Relaxed structures: Fe3Sn

In Fe3Sn, one Fe atom in 18 was replaced by Cr or Zn. All runs used one cell of 24 atoms, in which the atoms and the lattice relaxed.

Cr substituting for Fe in Fe3Sn (P63/mmc), 1 in 18, spin-polarized, relaxed in PBEsol:
24
Lattice="-2.684 4.6513 4.2422 -2.684 -4.6513 4.2422 5.3642 0 4.2398" pbc="T T T"
Fe -1.212 -0.699 3.179
Fe 1.217 -0.707 3.176
Fe 0.004 1.407 3.18
Fe -1.468 -3.952 5.3
Sn -2.687 -1.547 5.301
Sn 2.684 -1.547 5.303
Cr -0.002 -1.396 5.302
Fe -1.223 0.702 5.301
Fe 1.219 0.702 5.303
Fe 4.142 0.706 5.301
Sn -0.002 3.095 5.302
Fe -2.687 3.245 5.302
Fe 2.681 -3.24 7.422
Sn -0.003 -3.103 7.424
Fe -4.15 -0.706 7.422
Fe -1.221 -0.707 7.428
Fe 1.209 -0.699 7.425
Fe -0.007 1.407 7.424
Sn -2.684 1.549 7.421
Sn 2.681 1.547 7.422
Fe 1.463 3.945 7.423
Fe 0 -1.406 9.543
Fe -1.219 0.699 9.546
Fe 1.219 0.706 9.542

Cr substituting for Fe in Fe3Sn (P63/mmc), 1 in 18, spin-polarized, relaxed in HSE06 (doubtful: the cells may differ in a second way, such as a distortion that only some of them made, so their differences needn't come from the stated change):
24
Lattice="-2.797 4.9517 4.3866 -2.797 -4.9517 4.3866 5.6054 0 4.3939" pbc="T T T"
Fe -1.03 -0.553 3.209
Fe 1.448 -0.737 3.343
Fe 0.042 1.702 3.26
Sn -2.776 -1.673 5.301
Fe -2.83 3.468 5.409
Fe -1.694 -4.293 5.513
Cr 0.005 -1.796 5.486
Fe -1.257 0.725 5.493
Fe 1.266 0.725 5.479
Fe 4.189 0.741 5.474
Sn 0.005 3.32 5.486
Sn 2.785 -1.673 5.671
Fe -4.243 -0.8 7.597
Fe -1.439 -0.737 7.63
Fe 2.808 -3.656 7.683
Sn 0.025 -3.295 7.703
Sn -2.813 1.656 7.657
Fe -0.032 1.702 7.712
Sn 2.808 1.66 7.683
Fe 1.039 -0.553 7.764
Fe 1.455 4.152 7.762
Fe -1.094 0.659 9.847
Fe 0.043 -1.484 9.95
Fe 1.426 0.741 9.892

Zn substituting for Fe in Fe3Sn (P63/mmc), 1 in 18, spin-polarized, relaxed in r2SCAN:
24
Lattice="-2.7533 4.7869 4.3499 -2.7533 -4.7869 4.3499 5.5027 0 4.3474" pbc="T T T"
Fe -1.262 -0.7 3.272
Fe 1.237 -0.697 3.27
Fe 0.011 1.461 3.257
Fe -1.521 -4.084 5.438
Sn -2.793 -1.598 5.436
Sn 2.789 -1.598 5.437
Zn -0.002 -1.55 5.436
Fe -1.241 0.717 5.422
Sn -0.002 3.179 5.436
Fe -2.729 3.365 5.434
Fe 1.238 0.717 5.451
Fe 4.276 0.709 5.456
Fe 2.75 -3.338 7.61
Fe -4.259 -0.711 7.612
Fe -1.24 -0.697 7.603
Fe 1.259 -0.7 7.601
Fe -0.015 1.461 7.616
Sn -2.761 1.586 7.567
Sn 2.75 1.615 7.61
Fe 1.502 4.076 7.611
Sn 0.004 -3.201 7.656
Fe -0.028 -1.422 9.788
Fe -1.236 0.703 9.784
Fe 1.224 0.709 9.764

Zn substituting for Fe in Fe3Sn (P63/mmc), 1 in 18, spin-polarized, relaxed in PBEsol:
24
Lattice="-2.6822 4.6624 4.2592 -2.6822 -4.6624 4.2592 5.3701 0 4.2628" pbc="T T T"
Fe -1.223 -0.712 3.184
Fe 1.215 -0.709 3.184
Fe 0.011 1.427 3.185
Fe -1.466 -3.955 5.329
Sn -2.726 -1.544 5.33
Sn 2.731 -1.544 5.321
Zn 0.002 -1.439 5.325
Fe -1.241 0.734 5.301
Fe 4.167 0.701 5.347
Sn 0.002 3.106 5.325
Fe -2.654 3.231 5.319
Fe 1.246 0.734 5.35
Sn -2.684 1.527 7.413
Fe 2.687 -3.222 7.457
Sn 0.006 -3.135 7.497
Fe -4.159 -0.701 7.458
Fe -1.21 -0.709 7.467
Fe 1.228 -0.712 7.467
Fe -0.006 1.427 7.466
Sn 2.687 1.555 7.457
Fe 1.482 3.961 7.452
Fe -0.024 -1.431 9.591
Fe -1.212 0.707 9.581
Fe 1.208 0.701 9.566

Zn substituting for Fe in Fe3Sn (P63/mmc), 1 in 18, spin-polarized, relaxed in HSE06 (doubtful: the cells may differ in a second way, such as a distortion that only some of them made, so their differences needn't come from the stated change):
24
Lattice="-2.8062 4.9207 4.3561 -2.8062 -4.9207 4.3561 5.64 0 4.3737" pbc="T T T"
Fe 1.074 -0.6 3.178
Fe -1.416 -0.793 3.277
Fe -0.046 1.576 3.305
Fe -1.386 -4.134 5.438
Sn 2.851 -1.636 5.379
Fe -1.22 0.724 5.358
Fe -2.777 3.389 5.403
Sn -2.828 -1.636 5.526
Zn 0.012 -1.593 5.452
Fe 4.543 0.628 5.543
Fe 1.243 0.724 5.547
Sn 0.012 3.271 5.452
Sn -2.795 1.624 7.513
Fe 1.543 4.206 7.531
Fe 2.832 -3.443 7.639
Fe 1.439 -0.793 7.628
Fe 0.069 1.576 7.6
Sn 2.832 1.635 7.639
Sn 0.012 -3.297 7.748
Fe -4.327 -0.715 7.73
Fe -1.051 -0.6 7.727
Fe 1.12 0.628 9.735
Fe -1.397 0.787 9.823
Fe -0.006 -1.532 9.858
